Relaxed structures: Ga4PAs2Sb

In Ga4PAs2Sb, every Ga atom was replaced by Al or In. Each began in the structure of Ga4PAs2Sb, and the atoms and the lattice relaxed within its symmetry.

In4PAs2Sb (Cm), relaxed in PBE:
{"group": "Cm", "cell": {"a": 14.64, "b": 4.414, "c": 7.647, "beta": 100.05}, "sites": [["As", "2a", 0.1882, 0.5, 0.5673], ["As", "2a", 0.4394, 0.5, 0.3162], ["In", "2a", 0.0009, 0.5, 0.5059], ["In", "2a", 0.254, 0.5, 0.2666], ["In", "2a", 0.257, 0, 0.7394], ["In", "2a", 0.4885, 0.5, 0.9888], ["P", "2a", 0.4364, 0, 0.807], ["Sb", "2a", 0.1857, 0, 0.059]]}

Al4PAs2Sb (Cm), held on the lattice of Ga4PAs2Sb, relaxed in PBE:
{"group": "Cm", "cell": {"a": 13.608, "b": 4.106, "c": 7.114, "beta": 100.04}, "sites": [["Al", "2a", 0.0011, 0.5, 0.5067], ["Al", "2a", 0.2547, 0.5, 0.2687], ["Al", "2a", 0.2573, 0, 0.7373], ["Al", "2a", 0.4871, 0.5, 0.9877], ["As", "2a", 0.1882, 0.5, 0.5675], ["As", "2a", 0.4399, 0.5, 0.3173], ["P", "2a", 0.436, 0, 0.8061], ["Sb", "2a", 0.1856, 0, 0.0587]]}
